Relaxed structures from a DFT study of interstitial Mg in BeO (P63mc)

They can include metastable forms and reference structures, such as a clean host or a free molecule. Learned potentials proposed many of the starting structures, and made any amorphous part.

A periodic cell (Be112MgO112, charge -4), relaxed in r2SCAN:
225
Lattice="-1.3454 11.6517 -4.3705 -9.4179 6.991 4.3705 9.4179 -2.3303 8.741" pbc="T T T"
O -1.334 8.568 -2.724
O -2.658 10.858 -2.714
O 0.016 10.884 -2.729
O -3.914 13.138 -2.615
Be -1.327 10.109 -2.192
Be -2.627 12.402 -2.183
O 0.121 3.112 -0.557
O -1.307 5.463 -0.578
O -2.636 7.889 -0.555
O 0.006 7.786 -0.529
O -1.314 10.129 -0.537
O 1.35 10.11 -0.546
O -4.024 10.154 -0.536
O -2.64 12.414 -0.508
O -5.391 12.451 -0.49
O -6.897 14.666 -0.401
Be -2.655 6.324 -0.077
Be 0.022 1.531 -0.029
Be -1.235 3.869 -0.03
Be 0.011 6.232 -0.003
Be -4.061 8.579 -0.023
Be -1.322 8.595 0.006
Be 1.351 8.556 0.003
Be -5.386 10.903 -0.009
Be -2.672 10.89 0.002
Be 0.018 10.895 0.001
Be 2.699 10.864 -0.014
Be -4.012 13.204 0.012
Be -8.119 15.532 0.039
Be -6.77 13.175 0.056
O 0.067 1.547 1.649
O -1.107 3.885 1.622
O 0.034 6.23 1.641
O -2.603 6.279 1.576
O 1.338 8.544 1.641
O -4.038 8.589 1.641
O -6.799 8.701 1.648
O 2.676 10.85 1.604
O -0.01 10.9 1.638
O 1.43 3.898 1.65
O 2.697 6.23 1.656
O -5.767 6.555 1.679
O -1.336 8.575 1.652
O 4.023 8.562 1.656
O -8.078 10.923 1.651
O -5.375 10.905 1.655
O -2.687 10.889 1.655
O -9.408 13.234 1.652
O -6.733 13.191 1.696
O -4.034 13.199 1.672
O -1.356 13.219 1.653
O -8.095 15.552 1.686
O -5.387 15.524 1.782
Be -3.743 5.217 2.073
Be -1.316 5.417 2.143
Be 1.375 0.774 2.17
Be 0.114 3.091 2.188
Be 2.73 3.113 2.175
Be -2.452 3.151 2.223
Be 1.363 5.45 2.183
Be 4.032 5.46 2.182
Be -2.707 7.777 2.163
Be -0.002 7.775 2.184
Be 2.688 7.798 2.194
Be -5.456 7.896 2.194
Be -4.034 10.117 2.175
Be -1.345 10.113 2.192
Be 1.327 10.095 2.236
Be 4.034 10.13 2.23
Be -6.742 10.169 2.188
Be -5.377 12.447 2.194
Be -2.699 12.442 2.189
Be -0.02 12.442 2.199
Be -8.078 12.452 2.198
Be -9.418 14.78 2.194
Be -6.701 14.783 2.165
Be -4.074 14.778 2.165
Be -8.058 17.098 2.168
Be -4.064 3.717 3.532
O 2.39 12.335 3.645
O -4.042 5.431 3.741
O 1.365 0.784 3.819
O 4.045 0.786 3.831
O 0.053 3.105 3.846
O 2.703 3.124 3.81
O 5.376 3.113 3.833
O -6.745 5.413 3.845
O -1.344 5.416 3.814
O 1.35 5.444 3.831
O 4.027 5.466 3.819
O -0.037 7.727 3.823
O -8.012 7.767 3.824
O -2.708 7.752 3.817
O 2.683 7.791 3.837
O 5.373 7.795 3.838
O 1.183 10.009 3.795
O -6.692 10.131 3.844
O -4.041 10.11 3.832
O -1.405 10.086 3.832
O 4.041 10.146 3.847
O -8.061 12.447 3.847
O -2.724 12.432 3.838
O -0.096 12.422 3.832
O -2.568 3.048 3.897
O -5.373 7.812 3.857
O -5.384 12.443 3.85
O -6.74 14.763 3.863
O -4.034 14.759 3.858
Be 2.688 1.573 4.34
Be 4.018 3.919 4.343
Be -8.063 6.212 4.346
Be -5.362 6.182 4.272
Be -2.73 6.156 4.326
Be -1.368 8.524 4.345
Be 0.018 1.559 4.376
Be 5.382 1.555 4.384
Be -1.332 3.874 4.394
Be 1.361 3.895 4.376
Be -0.02 6.199 4.354
Be 2.684 6.252 4.372
Be 5.367 6.255 4.367
Be -4.036 8.541 4.355
Be -6.705 8.555 4.365
Be 1.312 8.564 4.357
Be 4.034 8.635 4.387
Be 6.742 8.584 4.362
Be -8.024 10.888 4.373
Be -5.366 10.891 4.369
Be -2.708 10.88 4.362
Be -0.013 10.852 4.353
Be -6.727 13.23 4.376
Be -4.047 13.227 4.373
Be -1.378 13.21 4.372
Be 1.299 13.191 4.399
Be -5.386 15.549 4.355
Be -2.7 15.536 4.376
Be 3.017 11.243 4.652
O 3.995 3.936 5.948
O 6.796 3.947 5.911
O 2.644 1.587 5.953
O -1.336 3.884 6.035
O 1.342 3.9 6.018
O -5.375 6.215 5.992
O -2.7 6.2 5.996
O -0.021 6.185 6.007
O 2.675 6.237 6.008
O 5.385 6.238 6.006
O -4.031 8.548 6.016
O -1.375 8.52 6.005
O 1.278 8.468 6.012
O -6.699 8.553 6.022
O 4.037 8.565 6.034
O -0.078 10.844 6.017
O -5.359 10.888 6.021
O -2.722 10.878 6.015
O -4.061 13.221 6.021
O -1.416 13.204 6.016
O -2.723 15.533 6.013
O 5.39 1.573 6.06
O 2.505 10.66 6.106
O 1.192 13.151 6.058
Be 6.874 0.718 6.447
Be 5.401 3.296 6.413
Be 3.898 0.715 6.485
Be 8.09 3.129 6.518
Be -4.046 5.386 6.513
Be -1.362 5.42 6.543
Be 6.738 5.487 6.544
Be -2.707 7.742 6.535
Be -0.029 7.722 6.535
Be -5.366 7.75 6.533
Be 2.681 7.796 6.547
Be -1.383 10.083 6.525
Be -2.729 12.445 6.545
Be -0.002 3.117 6.566
Be 2.692 3.127 6.568
Be 1.346 5.447 6.559
Be 4.025 5.477 6.593
Be 5.381 7.806 6.551
Be 1.222 9.993 6.563
Be -4.038 10.094 6.552
Be 4.019 10.189 6.6
Be -0.087 12.41 6.562
Be -4.057 14.79 6.564
Be -1.386 14.765 6.558
Be 2.45 12.198 6.716
O 5.476 3.524 7.911
O 7.082 0.696 7.973
O 8.231 -1.628 8.169
Mg 5.429 1.644 8.207
O -0.018 3.112 8.203
O 2.655 3.099 8.188
O -1.352 5.434 8.189
O -4.04 5.451 8.198
O 1.34 5.451 8.203
O 4.017 5.588 8.177
O -0.015 7.748 8.18
O -2.699 7.767 8.196
O 2.67 7.821 8.196
O -1.365 10.095 8.162
O 1.275 10.059 8.237
O -0.067 12.41 8.222
O -2.721 12.451 8.181
O -1.34 14.732 8.207
Be -2.7 6.192 8.722
Be -0.008 6.207 8.739
Be 2.7 6.252 8.745
Be 1.323 8.542 8.743
Be -1.335 8.552 8.69
Be -2.676 10.903 8.683
Be -0.022 10.876 8.74
Be -1.364 13.214 8.738
Be 1.353 3.888 8.752
Be 6.389 -0.33 9.033
Be 4.092 3.674 8.983
O 4.678 2.44 9.739
Be 5.322 1.119 10.236
O -2.686 6.187 10.336
O -1.287 8.587 10.299
O 1.239 3.89 10.387
O -0.009 6.238 10.371
Be 2.668 3.125 10.914
Be 1.352 5.45 10.907
Be 0.029 7.776 10.917
Be -1.337 5.436 10.977

A periodic cell (Be112MgO112, charge -3, net moment 1 μB), relaxed in r2SCAN:
225
Lattice="-1.3454 11.6517 -4.3705 -9.4179 6.991 4.3705 9.4179 -2.3303 8.741" pbc="T T T"
O -1.334 8.547 -2.717
O -2.634 10.827 -2.714
O 0.028 10.87 -2.729
O -3.788 13.088 -2.623
Be -1.315 10.084 -2.188
Be -2.55 12.35 -2.161
O 0.11 3.115 -0.541
O -1.34 5.46 -0.545
O 0.002 7.777 -0.531
O -2.666 7.856 -0.544
O -4.033 10.15 -0.537
O -1.312 10.104 -0.531
O 1.354 10.099 -0.544
O -2.612 12.389 -0.488
O -5.376 12.486 -0.499
O -6.84 14.756 -0.523
Be 0.023 1.535 -0.012
Be -1.252 3.857 0.002
Be -0.002 6.224 0.004
Be -2.681 6.298 -0.026
Be 1.35 8.547 0.006
Be -4.046 8.602 -0.015
Be -1.327 8.571 0.006
Be -5.386 10.932 -0.022
Be -2.661 10.872 0.011
Be 0.021 10.881 0.005
Be 2.699 10.86 -0.006
Be -6.752 13.236 -0.002
Be -8.096 15.55 0.015
Be -3.979 13.173 0.059
O -2.706 6.237 1.609
O -0.001 6.221 1.649
O -5.5 6.461 1.635
O 1.332 8.538 1.642
O -6.763 8.641 1.647
O -4.035 8.599 1.642
O 4.025 8.551 1.644
O -8.068 10.913 1.65
O -5.38 10.904 1.648
O -0.013 10.89 1.64
O 2.672 10.854 1.611
O 0.107 1.54 1.662
O -1.129 3.875 1.663
O 1.43 3.898 1.654
O 2.682 6.229 1.659
O -1.346 8.554 1.654
O -2.685 10.88 1.662
O -9.419 13.223 1.659
O -6.735 13.215 1.661
O -4.028 13.184 1.699
O -1.353 13.224 1.666
O -8.082 15.547 1.662
O -5.373 15.523 1.775
Be -4.156 5.528 2.097
Be 1.401 0.765 2.181
Be 0.128 3.092 2.199
Be 2.732 3.114 2.184
Be -1.363 5.398 2.172
Be 1.346 5.449 2.187
Be 4.018 5.46 2.189
Be -2.704 7.774 2.173
Be -0.006 7.766 2.191
Be 2.684 7.794 2.193
Be -5.419 7.886 2.194
Be -4.035 10.128 2.183
Be -1.347 10.102 2.198
Be 1.326 10.091 2.235
Be 4.033 10.111 2.202
Be -6.732 10.152 2.184
Be -2.693 12.433 2.206
Be -0.028 12.434 2.199
Be -8.071 12.455 2.188
Be -5.388 12.45 2.19
Be -9.41 14.767 2.191
Be -6.692 14.784 2.167
Be -4.058 14.777 2.174
Be -8.054 17.086 2.176
Be -2.34 2.987 2.367
Be -3.907 3.694 3.586
O -4.042 5.419 3.746
O 2.381 12.334 3.679
O 1.381 0.773 3.832
O 4.05 0.782 3.843
O 2.714 3.121 3.826
O -6.726 5.438 3.815
O -1.344 5.416 3.836
O 1.347 5.446 3.839
O 4.025 5.46 3.833
O -0.036 7.734 3.833
O -8.012 7.772 3.83
O -5.368 7.79 3.845
O -2.709 7.751 3.824
O 2.678 7.784 3.836
O 5.383 7.783 3.841
O 1.188 10.02 3.797
O -6.693 10.117 3.839
O -4.049 10.105 3.837
O -1.409 10.083 3.836
O 4.043 10.091 3.801
O -8.069 12.444 3.843
O -5.396 12.441 3.848
O -2.728 12.428 3.85
O -0.111 12.427 3.827
O 0.085 3.101 3.862
O 5.375 3.111 3.852
O -6.741 14.76 3.856
O -4.027 14.759 3.862
O -2.467 3.023 4.002
Be -8.057 6.217 4.348
Be -5.36 6.174 4.335
Be -2.72 6.159 4.337
Be 0.036 1.551 4.391
Be 2.696 1.568 4.355
Be 5.38 1.557 4.401
Be -1.263 3.886 4.448
Be 1.379 3.899 4.383
Be 4.029 3.914 4.359
Be -0.017 6.21 4.363
Be 2.68 6.255 4.37
Be 5.367 6.252 4.373
Be -4.034 8.542 4.366
Be -1.367 8.528 4.358
Be -6.7 8.55 4.372
Be 1.315 8.574 4.359
Be 4.035 8.612 4.385
Be 6.75 8.578 4.363
Be -8.025 10.886 4.374
Be -5.373 10.891 4.374
Be -2.714 10.876 4.373
Be -0.022 10.853 4.357
Be -6.736 13.227 4.378
Be -4.056 13.223 4.377
Be -1.396 13.209 4.384
Be 1.251 13.192 4.385
Be -5.384 15.542 4.355
Be 3.031 11.152 4.588
O 2.645 1.589 5.974
O 1.352 3.911 6.032
O 4.006 3.937 5.985
O 6.751 3.929 5.984
O -5.37 6.209 6.004
O -2.698 6.204 6.007
O -0.012 6.21 6.017
O 5.373 6.248 6.02
O 2.676 6.257 6.014
O -6.685 8.55 6.028
O -4.032 8.545 6.024
O -1.376 8.528 6.018
O 1.293 8.52 6.019
O 4.031 8.605 6.023
O -5.364 10.887 6.029
O -2.736 10.877 6.028
O -0.116 10.857 6.022
O -4.077 13.219 6.028
O -1.46 13.216 6.027
O 1.043 13.199 6.027
O -2.709 15.544 6.019
O 5.375 1.581 6.095
O -1.309 3.903 6.075
O 2.442 10.827 6.065
Be 3.909 0.721 6.508
Be 6.849 0.733 6.479
Be 8.08 3.122 6.547
Be 5.376 3.247 6.495
Be -4.033 5.383 6.53
Be -2.705 7.746 6.548
Be -5.36 7.752 6.55
Be -0.017 7.754 6.542
Be 2.693 7.843 6.537
Be 5.371 7.838 6.542
Be -1.402 10.085 6.544
Be 0.008 3.121 6.585
Be 2.684 3.128 6.559
Be -1.351 5.441 6.562
Be 1.344 5.467 6.557
Be 4.016 5.499 6.551
Be 6.728 5.485 6.553
Be -4.045 10.094 6.564
Be 1.217 10.059 6.555
Be 4.048 10.394 6.583
Be -2.755 12.442 6.56
Be -0.161 12.405 6.572
Be 2.39 12.429 6.584
Be -4.053 14.787 6.565
Be -1.374 14.773 6.56
O 7.055 0.708 8.003
O 5.379 3.439 8.072
O 8.225 -1.623 8.177
O -0.006 3.12 8.223
O 2.673 3.14 8.2
O -4.035 5.449 8.207
O -1.347 5.449 8.203
O 1.336 5.47 8.204
O 3.999 5.547 8.185
O -2.702 7.774 8.211
O -0.01 7.772 8.189
O 2.677 7.827 8.198
O -1.375 10.104 8.19
O 1.29 10.094 8.229
O -2.722 12.442 8.207
O -0.057 12.416 8.228
O -1.323 14.734 8.203
Mg 5.375 1.597 8.359
Be 1.334 3.91 8.747
Be -2.698 6.202 8.735
Be -0.013 6.232 8.747
Be 2.671 6.285 8.737
Be -1.34 8.56 8.709
Be 1.329 8.57 8.74
Be -2.693 10.896 8.726
Be -0.024 10.881 8.748
Be -1.361 13.212 8.746
Be -1.356 3.895 8.754
Be 4.004 3.985 8.752
Be 6.433 -0.435 9.002
O 4.559 2.03 10.109
Be 5.519 0.892 10.303
O -2.687 6.198 10.348
O -1.297 8.587 10.322
O 1.3 3.926 10.386
O -0.001 6.248 10.381
Be 2.665 3.127 10.884
Be 1.339 5.471 10.926
Be 0.023 7.786 10.93
Be -1.34 5.445 10.982

A periodic cell (Be112MgO112, charge -1, net moment 1 μB), relaxed in r2SCAN:
225
Lattice="-1.3454 11.6517 -4.3705 -9.4179 6.991 4.3705 9.4179 -2.3303 8.741" pbc="T T T"
O -1.331 8.374 -2.748
O 0.295 10.978 -2.734
O -4.097 13.272 -2.724
O -3.181 11.016 -2.422
Mg -1.409 10.249 -2.339
Be -2.806 12.499 -2.124
O 0.003 3.086 -0.519
O -1.35 5.429 -0.538
O -2.709 7.768 -0.531
O -0.006 7.764 -0.534
O 1.358 10.088 -0.515
O -5.389 12.422 -0.517
O -2.708 12.462 -0.468
O -6.69 14.75 -0.535
O -4.132 10.067 -0.379
O -1.369 10.114 -0.402
Be 0.027 1.466 0.036
Be -1.342 3.863 -0.003
Be -2.689 6.208 -0.005
Be -0.007 6.215 -0.008
Be -4.053 8.513 0.049
Be 1.333 8.539 -0.005
Be -1.353 8.55 0.009
Be -0.002 10.868 0.025
Be 2.693 10.865 0.009
Be -6.74 13.208 0.001
Be -4.054 13.219 0.028
Be -1.348 13.205 0.013
Be -8.077 15.526 -0.025
Be -5.447 10.889 0.08
Be -2.719 10.884 0.053
O -4.047 3.905 1.645
O -5.355 6.227 1.633
O -2.683 6.214 1.647
O -0.007 6.211 1.649
O 1.325 8.544 1.65
O -6.697 8.56 1.632
O -0.015 1.544 1.698
O -1.349 3.885 1.653
O 1.339 3.881 1.658
O 2.672 6.213 1.652
O -4.031 8.533 1.682
O -1.355 8.535 1.668
O 4.014 8.542 1.653
O -8.081 10.857 1.665
O -5.406 10.891 1.698
O -2.712 10.883 1.692
O 0.004 10.877 1.673
O 2.688 10.869 1.659
O -9.403 13.159 1.653
O -6.732 13.201 1.658
O -4.051 13.213 1.672
O -1.345 13.202 1.664
O -8.053 15.533 1.651
O -5.372 15.532 1.658
Be -9.412 14.726 2.147
Be 1.411 0.804 2.184
Be -2.714 3.137 2.183
Be -0.008 3.101 2.194
Be 2.695 3.119 2.186
Be -4.029 5.446 2.183
Be -1.347 5.434 2.181
Be 1.328 5.432 2.182
Be 4.012 5.43 2.164
Be -5.373 7.764 2.196
Be -2.688 7.76 2.2
Be -0.017 7.764 2.185
Be 2.657 7.766 2.183
Be -6.737 10.097 2.204
Be -4.049 10.097 2.205
Be -1.353 10.097 2.186
Be 1.338 10.095 2.191
Be 4.028 10.088 2.192
Be -8.077 12.413 2.188
Be -5.396 12.442 2.209
Be -2.703 12.432 2.195
Be 0.004 12.425 2.187
Be -6.731 14.757 2.181
Be -4.039 14.76 2.195
Be -7.972 17.088 2.195
O 1.345 0.773 3.848
O 4.035 0.766 3.838
O -2.689 3.112 3.841
O -0.006 3.106 3.846
O 2.675 3.088 3.839
O 5.37 3.095 3.833
O -6.586 5.441 3.818
O -3.988 5.437 3.832
O -1.343 5.431 3.834
O 1.315 5.424 3.834
O 3.956 5.377 3.819
O 5.084 7.681 3.848
O -7.981 7.819 3.774
O -5.351 7.776 3.844
O -2.691 7.764 3.847
O -0.039 7.762 3.836
O 2.576 7.757 3.831
O -6.719 10.116 3.844
O -4.042 10.1 3.848
O -1.354 10.098 3.838
O 1.33 10.095 3.84
O 4.009 10.087 3.847
O -8.078 12.421 3.842
O -2.705 12.428 3.832
O 0.008 12.424 3.822
O -6.73 14.754 3.84
O -4.04 14.759 3.843
O -5.388 12.439 3.851
Be 7.496 8.627 4.165
Be 5.279 6.103 4.273
Be -1.343 13.182 4.339
Be 2.687 1.538 4.37
Be 5.377 1.545 4.37
Be 4.014 3.846 4.362
Be -4.029 3.885 4.372
Be -1.349 3.88 4.373
Be 1.333 3.873 4.367
Be -5.316 6.211 4.378
Be -2.673 6.211 4.376
Be -0.018 6.21 4.369
Be 2.639 6.207 4.362
Be -7.925 6.261 4.356
Be -4.027 8.548 4.379
Be -1.364 8.548 4.375
Be 1.278 8.546 4.375
Be 3.874 8.546 4.385
Be -6.688 8.568 4.365
Be 5.39 10.837 4.364
Be -8.082 10.864 4.375
Be -5.383 10.884 4.374
Be -2.696 10.874 4.369
Be -0.009 10.877 4.375
Be 2.672 10.882 4.378
Be -6.741 13.206 4.372
Be -4.042 13.211 4.378
Be -5.389 15.531 4.378
Be -2.694 15.524 4.375
Be 6.104 7.792 5.051
O -1.346 13.157 5.946
O 6.72 -0.789 6.018
O 2.694 1.549 6.016
O 5.375 1.542 6.02
O -1.346 3.879 6.025
O 1.342 3.877 6.016
O 4.037 3.888 6.01
O 6.704 3.862 6.014
O -5.283 6.217 6.032
O -2.665 6.21 6.029
O -0.011 6.21 6.019
O 2.664 6.21 6.013
O 5.359 6.286 6.005
O -4.026 8.549 6.027
O -1.366 8.544 6.025
O 1.273 8.543 6.025
O -6.688 8.593 6.021
O -5.382 10.882 6.019
O -2.701 10.867 6.011
O -0.014 10.863 6.01
O 2.655 10.892 6.025
O -4.055 13.206 6.022
O 1.348 13.221 6.002
O -2.687 15.506 6.027
O 3.851 8.555 6.055
Be -1.234 14.717 6.378
Be 2.695 3.099 6.54
Be 5.38 3.095 6.55
Be 8.074 3.098 6.547
Be 1.33 5.432 6.542
Be 4.01 5.437 6.543
Be -2.689 12.424 6.525
Be 4.035 0.769 6.557
Be 6.726 0.764 6.558
Be -0.003 3.101 6.554
Be -3.997 5.431 6.566
Be -1.341 5.429 6.561
Be 6.746 5.412 6.551
Be -5.363 7.766 6.555
Be -2.693 7.766 6.561
Be -0.041 7.766 6.562
Be 2.578 7.765 6.574
Be -4.036 10.098 6.555
Be -1.352 10.103 6.557
Be 1.315 10.102 6.567
Be 3.986 10.12 6.566
Be 0.005 12.424 6.591
Be 2.677 12.444 6.561
Be -4.065 14.754 6.588
Be 5.091 7.821 6.812
O -0.907 14.657 7.871
O 8.095 -1.564 8.144
O 4.035 0.773 8.204
O 6.726 0.76 8.201
O 0.004 3.105 8.196
O 2.708 3.099 8.17
O 5.385 3.099 8.198
O -4.029 5.429 8.217
O -1.346 5.426 8.211
O 1.344 5.45 8.173
O 4.03 5.429 8.19
O -2.698 7.76 8.211
O -0.022 7.761 8.208
O 2.654 7.76 8.224
O -1.353 10.092 8.206
O 1.354 10.065 8.211
O -2.759 12.406 8.153
O 0.108 12.354 8.168
Be 5.384 1.545 8.739
Be 2.69 1.555 8.739
Be 1.376 3.898 8.681
Be 4.042 3.875 8.73
Be -2.692 6.207 8.746
Be -0.002 6.21 8.734
Be 2.688 6.213 8.736
Be -1.355 8.546 8.746
Be -2.683 10.879 8.73
Be 0.008 10.897 8.732
Be 1.319 8.538 8.756
Be -1.684 13.537 8.79
O 1.421 3.928 10.271
O 0.01 6.205 10.37
O -1.351 8.529 10.396
Be 2.717 3.116 10.919
Be -1.341 5.424 10.903
Be 1.38 5.447 10.885
Be -0.005 7.746 10.944

A periodic cell (Be112MgO112, charge +1, net moment 1 μB), relaxed in r2SCAN:
225
Lattice="-1.3454 11.6517 -4.3705 -9.4179 6.991 4.3705 9.4179 -2.3303 8.741" pbc="T T T"
Be -1.082 9.752 -3.109
O 0.147 10.923 -2.818
O -4.182 13.371 -2.755
Be -2.941 12.651 -2.276
Mg -1.493 11.213 -1.654
O -2.673 7.786 -0.55
O -0.004 3.117 -0.529
O -1.344 5.446 -0.538
O -0.001 7.768 -0.543
O -4.042 10.11 -0.51
O 1.342 10.094 -0.522
O -5.382 12.434 -0.539
O -2.697 12.429 -0.547
O -6.714 14.758 -0.539
O -1.356 10.118 -0.172
Be -0.013 1.571 -0.032
Be -1.354 3.902 -0.008
Be -2.688 6.229 -0.01
Be 0.001 6.215 0.002
Be -4.029 8.545 -0.006
Be -1.343 8.542 0.041
Be 1.343 8.532 0.007
Be -5.4 10.877 0.006
Be 2.698 10.869 0.01
Be -6.728 13.202 -0.002
Be -4.061 13.223 0.013
Be -8.05 15.521 -0.023
Be -2.776 10.819 0.201
Be 0.052 10.825 0.154
O -4.071 3.944 1.644
O -5.387 6.238 1.638
O -2.693 6.223 1.647
O -6.722 8.548 1.646
O 4.031 8.547 1.65
O -9.379 13.14 1.648
O -6.72 13.202 1.649
O -8.064 15.531 1.637
O -0.012 1.527 1.658
O -1.351 3.896 1.652
O 1.342 3.88 1.655
O 0.003 6.212 1.653
O 2.686 6.218 1.653
O -1.343 8.514 1.707
O 1.34 8.546 1.657
O -4.031 8.553 1.655
O -8.068 10.859 1.653
O -5.39 10.879 1.658
O 0.039 10.894 1.742
O 2.692 10.874 1.654
O -4.035 13.213 1.655
O -1.347 13.201 1.659
O -5.378 15.536 1.654
O -2.737 10.894 1.764
Be 1.492 0.893 2.107
Be -0.005 3.134 2.192
Be -2.746 3.208 2.188
Be 2.711 3.152 2.19
Be 1.343 5.445 2.189
Be -4.046 5.472 2.179
Be -1.345 5.455 2.185
Be 4.031 5.452 2.192
Be -5.377 7.776 2.175
Be -2.69 7.765 2.204
Be 0 7.76 2.208
Be 2.685 7.769 2.189
Be -6.729 10.101 2.18
Be -4.071 10.091 2.236
Be -1.343 10.084 2.21
Be 1.368 10.09 2.226
Be 4.033 10.098 2.182
Be -8.054 12.4 2.19
Be -5.382 12.431 2.191
Be -2.702 12.448 2.233
Be 0.006 12.442 2.225
Be -9.368 14.671 2.182
Be -6.714 14.75 2.185
Be -4.035 14.766 2.193
Be -8.01 17.077 2.197
O 1.312 0.735 3.785
O 4.023 0.769 3.833
O -2.693 3.122 3.839
O -0.005 3.106 3.839
O 2.68 3.099 3.835
O 5.366 3.093 3.832
O -6.694 5.432 3.804
O -4.028 5.445 3.836
O -1.344 5.44 3.838
O 1.342 5.433 3.839
O 4.028 5.439 3.841
O -8.063 7.805 3.814
O -5.377 7.77 3.833
O 2.678 7.765 3.835
O 5.359 7.77 3.823
O -6.724 10.116 3.832
O 4.022 10.105 3.833
O -8.068 12.427 3.842
O -5.38 12.436 3.838
O -6.729 14.759 3.835
O -4.036 14.766 3.844
O -2.696 7.765 3.852
O 0.001 7.76 3.852
O -4.053 10.094 3.865
O -1.348 10.093 3.853
O 1.349 10.092 3.856
O -2.691 12.444 3.866
O -0.006 12.442 3.86
Be -7.954 6.288 4.275
Be -6.692 8.582 4.333
Be 5.374 1.548 4.371
Be -0.013 1.591 4.405
Be 2.698 1.554 4.373
Be -4.036 3.894 4.376
Be -1.351 3.898 4.379
Be 1.344 3.891 4.377
Be 4.033 3.887 4.373
Be -5.353 6.218 4.368
Be -2.684 6.217 4.379
Be 0 6.213 4.381
Be 2.684 6.216 4.375
Be 5.372 6.221 4.366
Be -4.03 8.542 4.383
Be -1.347 8.539 4.379
Be 1.337 8.537 4.385
Be 4.002 8.55 4.379
Be 6.608 8.627 4.392
Be -8.074 10.883 4.37
Be -5.382 10.892 4.381
Be -2.693 10.87 4.374
Be -0.004 10.868 4.371
Be 2.676 10.885 4.374
Be -6.728 13.207 4.374
Be -4.044 13.216 4.378
Be -1.348 13.215 4.388
Be -5.385 15.537 4.374
Be -2.692 15.538 4.38
O 8.155 5.928 5.838
O 6.36 8.856 5.943
O 6.721 -0.774 6.018
O 2.681 1.557 6.013
O 5.367 1.553 6.014
O -1.343 3.882 6.027
O 1.34 3.882 6.024
O 4.032 3.892 6.017
O 6.71 3.863 6.016
O -5.348 6.215 6.024
O -2.68 6.21 6.03
O -0.001 6.207 6.03
O 2.684 6.212 6.024
O 5.397 6.246 6.011
O -4.026 8.543 6.029
O -1.351 8.539 6.028
O 1.317 8.54 6.029
O -6.663 8.599 5.995
O 3.939 8.557 6.028
O -5.378 10.896 6.029
O -2.697 10.868 6.015
O -0.012 10.866 6.011
O 2.649 10.896 6.021
O -4.047 13.214 6.018
O 1.346 13.217 6.005
O -1.349 13.212 6.051
O -2.681 15.533 6.051
Be 6.717 0.788 6.542
Be 8.071 3.097 6.549
Be 6.745 5.444 6.536
Be 4.042 5.45 6.548
Be 3.965 10.117 6.548
Be -2.72 12.413 6.524
Be 0.023 12.41 6.515
Be 2.682 12.445 6.549
Be 4.033 0.777 6.555
Be -0.001 3.114 6.567
Be 2.69 3.118 6.554
Be 5.375 3.11 6.551
Be -4.014 5.435 6.562
Be -1.341 5.436 6.564
Be 1.345 5.436 6.56
Be -5.34 7.766 6.558
Be -2.683 7.765 6.561
Be -0.012 7.763 6.56
Be 2.651 7.765 6.561
Be 5.321 7.819 6.554
Be -4.037 10.099 6.555
Be -1.352 10.092 6.552
Be 1.327 10.091 6.551
Be -4.049 14.762 6.556
Be -1.347 14.754 6.556
O 0.052 12.377 8.142
O 8.059 -1.507 8.18
O 4.03 0.786 8.202
O 6.712 0.812 8.187
O -0.001 3.111 8.219
O 2.688 3.117 8.206
O 5.377 3.127 8.198
O -4.038 5.437 8.21
O -1.347 5.434 8.217
O 1.346 5.435 8.215
O 4.044 5.45 8.198
O -2.698 7.764 8.21
O -0.006 7.763 8.21
O 2.684 7.763 8.213
O -1.348 10.093 8.207
O 1.357 10.078 8.202
O -2.731 12.385 8.158
O -1.324 14.726 8.353
Be -1.342 12.965 8.595
Be 6.677 -0.722 8.699
Be 2.693 1.565 8.736
Be 5.367 1.584 8.731
Be 1.344 3.888 8.743
Be 4.038 3.9 8.728
Be -2.694 6.214 8.742
Be -0.002 6.216 8.738
Be 2.696 6.216 8.735
Be -1.349 8.537 8.74
Be 1.343 8.532 8.743
Be -2.713 10.838 8.742
Be 0.023 10.828 8.737
O 1.335 3.885 10.418
O -0.001 6.22 10.387
O -1.35 8.538 10.388
Be 2.707 3.109 10.9
Be -1.351 5.454 10.913
Be 1.346 5.461 10.898
Be -0.004 7.773 10.921
